Monoclinic MgZnBr4 from first principles

MgZnBr4 was derived from MgZnCl4 (C2/m; itself made from MgCl2 by substitution) by replacing Cl by Br.

How was it computed?
VASP relaxed the cell in PBE+D3(BJ), with PBE PAW potentials (Mg, Zn, Br), a 450 eV cutoff, Gaussian smearing of 0.02 eV. That geometry also served for the hybrid HSE06@PBE (GPAW). A copy was also relaxed with the machine-learned potential PET-OMAD-S+D3(BJ).

Computing times, on virtual CPUs of a shared server
Method | k-points | One run
PBE+D3(BJ) (VASP) | 7×7×4 | not given
GLLB-SC (GPAW) | 7×7×4 | 4.2 min on 2 CPUs
HSE06@PBE (GPAW) | 4×4×2 | 2.5 min on 2 CPUs
PET-OMAD-S+D3(BJ) | n/a | under 1 s on 1 CPU
One run is the wall time to compute the 6-atom cell from scratch, at fixed geometry with those k-points, plus any analysis of its bands, orbitals and charges, which differs between methods.

The formation energy's elemental references include the Br2 molecule.

Where are the atoms?
The crystal is monoclinic (C2/m). Its primitive cell in extended XYZ format, in Å:
6
Lattice="6.3528 -1.8888 -0.0005 6.3527 1.8884 -0.0005 -1.1143 0 6.4491" pbc="T T T"
Mg 0 0 0
Br 4.676 0 0.835
Br 1.095 0 2.43
Br 10.496 0 4.018
Br 6.915 0 5.613
Zn 5.796 0 3.224

What does the calculation predict?
Band gap (eV): PBE+D3(BJ) gives 3.33, HSE06@PBE gives 4.53
Formation energy (eV/atom): PBE+D3(BJ) gives −1.370, PET-OMAD-S+D3(BJ) gives −1.405
Volume per atom (Å³): PBE+D3(BJ) gives 25.79, PET-OMAD-S+D3(BJ) gives 24.06
Bulk modulus (GPa): PBE+D3(BJ) gives 21, PET-OMAD-S+D3(BJ) gives 26
Harmonic-mean electron mass (m_e): PBE+D3(BJ) gives 0.339
Shear modulus (GPa): PBE+D3(BJ) gives 11, PET-OMAD-S+D3(BJ) gives 15

In PBE+D3(BJ) the gap is indirect; the valence edge is mainly Br p; the conduction edge is mainly Zn s, Br p and Br s.

What is known of its stability?
At 0 K, PBE+D3(BJ) finds no imaginary vibration at the zone centre.